Relaxed structures: IrB

Films of IrB with (100) faces were cut to different thicknesses. Each has the bulk's composition, and bare surfaces. The in-plane lattice was held at the bulk's, and all atoms relaxed.

IrB (P4/nmm), relaxed in r2SCAN:
{"group": "P4/nmm", "origin": 2, "cell": {"a": 2.861, "c": 5.219}, "sites": [["B", "2a", 0.25, 0.75, 0], ["Ir", "2c", 0.25, 0.25, 0.6989]]}

IrB (P4/nmm), relaxed in r2SCAN+SOC:
{"group": "P4/nmm", "origin": 2, "cell": {"a": 2.86, "c": 5.22}, "sites": [["B", "2a", 0.25, 0.75, 0], ["Ir", "2c", 0.25, 0.25, 0.6986]]}

The (100) surface of IrB (P4/nmm), 4.3 Å film, relaxed in r2SCAN:
6
Lattice="2.8615 0 0 0 5.2191 0 0 0 15.8448" pbc="T T F"
Ir 0 3.698 6.539
B 1.431 5.148 6.565
B 0 0.028 7.922
Ir 1.431 1.575 7.922
Ir 0 3.698 9.306
B 1.431 5.148 9.28

The (100) surface of IrB (P4/nmm), 4.3 Å film, relaxed in PBEsol:
6
Lattice="2.8447 0 0 0 5.2057 0 0 0 15.8448" pbc="T T F"
Ir 0 3.674 6.553
B 1.422 5.139 6.564
B 0 0.031 7.922
Ir 1.422 1.587 7.922
Ir 0 3.674 9.291
B 1.422 5.139 9.281

The (100) surface of IrB (P4/nmm), 4.3 Å film, relaxed in r2SCAN+SOC:
6
Lattice="2.8597 0 0 0 5.2203 0 0 0 15.8448" pbc="T T F"
Ir 0 3.693 6.533
B 1.43 5.15 6.573
B 0 0.029 7.922
Ir 1.43 1.584 7.922
Ir 0 3.693 9.312
B 1.43 5.15 9.272

The (100) surface of IrB (P4/nmm), 8.5 Å film, relaxed in r2SCAN:
12
Lattice="2.8615 0 0 0 5.2191 0 0 0 20.112" pbc="T T F"
Ir 0 3.581 6.505
B 1.431 5.076 6.511
Ir 1.431 1.501 7.771
B 0 5.162 7.822
B 1.431 0.023 9.347
Ir 0 3.648 9.349
Ir 1.431 1.571 10.763
B 0 5.196 10.765
B 1.431 0.057 12.29
Ir 0 3.718 12.341
B 0 0.143 13.601
Ir 1.431 1.638 13.607

The (100) surface of IrB (P4/nmm), 8.5 Å film, relaxed in PBEsol:
12
Lattice="2.8447 0 0 0 5.2057 0 0 0 20.112" pbc="T T F"
B 1.422 5.081 6.542
Ir 0 3.575 6.552
Ir 1.422 1.527 7.82
B 0 5.173 7.845
Ir 0 3.626 9.343
B 1.422 0.017 9.358
Ir 1.422 1.579 10.769
B 0 5.189 10.754
B 1.422 0.033 12.267
Ir 0 3.678 12.292
B 0 0.125 13.57
Ir 1.422 1.63 13.56

The (100) surface of IrB (P4/nmm), 8.5 Å film, relaxed in r2SCAN+SOC:
12
Lattice="2.8597 0 0 0 5.2203 0 0 0 20.112" pbc="T T F"
Ir 0 3.584 6.527
B 1.43 5.086 6.528
Ir 1.43 1.516 7.795
B 0 5.181 7.828
Ir 0 3.645 9.343
B 1.43 0.018 9.352
Ir 1.43 1.575 10.768
B 0 5.202 10.76
B 1.43 0.039 12.284
Ir 0 3.704 12.317
B 0 0.134 13.584
Ir 1.43 1.636 13.585

The (100) surface of IrB (P4/nmm), 12.8 Å film, relaxed in r2SCAN:
18
Lattice="2.8615 0 0 0 5.2191 0 0 0 24.3791" pbc="T T F"
B 1.431 5.112 6.522
Ir 0 3.613 6.555
Ir 1.431 1.535 7.783
B 0 5.208 7.84
B 1.431 0.04 9.321
Ir 0 3.669 9.366
B 0 0.046 10.74
Ir 1.431 1.606 10.761
B 1.431 0.04 12.19
Ir 0 3.691 12.19
B 0 0.046 13.639
Ir 1.431 1.606 13.618
Ir 0 3.669 15.013
B 1.431 0.04 15.058
B 0 5.208 16.539
Ir 1.431 1.535 16.596
Ir 0 3.613 17.825
B 1.431 5.112 17.857

The (100) surface of IrB (P4/nmm), 12.8 Å film, relaxed in PBEsol:
18
Lattice="2.8447 0 0 0 5.2057 0 0 0 24.3791" pbc="T T F"
Ir 0 3.599 6.593
B 1.422 5.107 6.559
Ir 1.422 1.552 7.83
B 0 5.203 7.869
B 1.422 0.033 9.342
Ir 0 3.646 9.377
B 0 0.039 10.752
Ir 1.422 1.607 10.769
B 1.422 0.034 12.19
Ir 0 3.665 12.19
B 0 0.039 13.627
Ir 1.422 1.607 13.61
B 1.422 0.033 15.037
Ir 0 3.646 15.002
Ir 1.422 1.552 16.55
B 0 5.203 16.51
Ir 0 3.599 17.786
B 1.422 5.107 17.82

The (100) surface of IrB (P4/nmm), 12.8 Å film, relaxed in r2SCAN+SOC:
18
Lattice="2.8597 0 0 0 5.2203 0 0 0 24.3791" pbc="T T F"
B 1.43 5.113 6.534
Ir 0 3.606 6.567
Ir 1.43 1.541 7.791
B 0 5.215 7.842
B 1.43 0.04 9.326
Ir 0 3.668 9.366
B 0 0.045 10.742
Ir 1.43 1.608 10.765
B 1.43 0.038 12.19
Ir 0 3.688 12.19
B 0 0.045 13.637
Ir 1.43 1.608 13.614
Ir 0 3.668 15.013
B 1.43 0.04 15.053
B 0 5.215 16.537
Ir 1.43 1.541 16.588
Ir 0 3.606 17.812
B 1.43 5.113 17.845

The (100) surface of IrB (P4/nmm), 17.1 Å film, relaxed in r2SCAN:
24
Lattice="2.8615 0 0 0 5.2191 0 0 0 28.6463" pbc="T T F"
B 1.431 5.09 6.511
Ir 0 3.586 6.55
Ir 1.431 1.51 7.778
B 0 5.187 7.825
B 1.431 0.014 9.321
Ir 0 3.638 9.341
B 0 0.015 10.722
Ir 1.431 1.578 10.773
B 1.431 0.009 12.192
Ir 0 3.657 12.154
B 0 0.005 13.6
Ir 1.431 1.574 13.635
Ir 0 3.645 15.012
B 1.431 5.214 15.046
Ir 1.431 1.562 16.492
B 0 5.21 16.454
Ir 0 3.641 17.873
B 1.431 5.204 17.924
Ir 1.431 1.581 19.305
B 0 5.205 19.326
B 1.431 0.032 20.822
Ir 0 3.709 20.868
B 0 0.129 22.135
Ir 1.431 1.633 22.096

The (100) surface of IrB (P4/nmm), 17.1 Å film, relaxed in PBEsol:
24
Lattice="2.8447 0 0 0 5.2057 0 0 0 28.6463" pbc="T T F"
Ir 0 3.569 6.6
B 1.422 5.08 6.56
Ir 1.422 1.523 7.834
B 0 5.178 7.868
B 1.422 0.006 9.352
Ir 0 3.615 9.368
B 0 0.009 10.747
Ir 1.422 1.58 10.79
B 1.422 0.005 12.204
Ir 0 3.634 12.172
B 0 0.004 13.605
Ir 1.422 1.58 13.635
Ir 0 3.626 15.011
B 1.422 5.201 15.041
B 0 5.201 16.442
Ir 1.422 1.572 16.474
Ir 0 3.626 17.856
B 1.422 5.197 17.9
Ir 1.422 1.591 19.278
B 0 5.2 19.294
B 1.422 0.028 20.778
Ir 0 3.683 20.813
Ir 1.422 1.636 22.046
B 0 0.126 22.087

The (100) surface of IrB (P4/nmm), 17.1 Å film, relaxed in r2SCAN+SOC:
24
Lattice="2.8597 0 0 0 5.2203 0 0 0 28.6463" pbc="T T F"
B 1.43 5.094 6.523
Ir 0 3.585 6.562
Ir 1.43 1.521 7.785
B 0 5.198 7.829
B 1.43 0.02 9.323
Ir 0 3.643 9.345
B 0 0.019 10.727
Ir 1.43 1.584 10.776
B 1.43 0.01 12.192
Ir 0 3.658 12.156
B 0 0.006 13.602
Ir 1.43 1.577 13.633
Ir 0 3.643 15.013
B 1.43 5.215 15.044
Ir 1.43 1.562 16.49
B 0 5.21 16.454
Ir 0 3.636 17.871
B 1.43 5.201 17.919
Ir 1.43 1.577 19.301
B 0 5.201 19.323
B 1.43 0.023 20.817
Ir 0 3.7 20.861
B 0 0.126 22.123
Ir 1.43 1.635 22.085
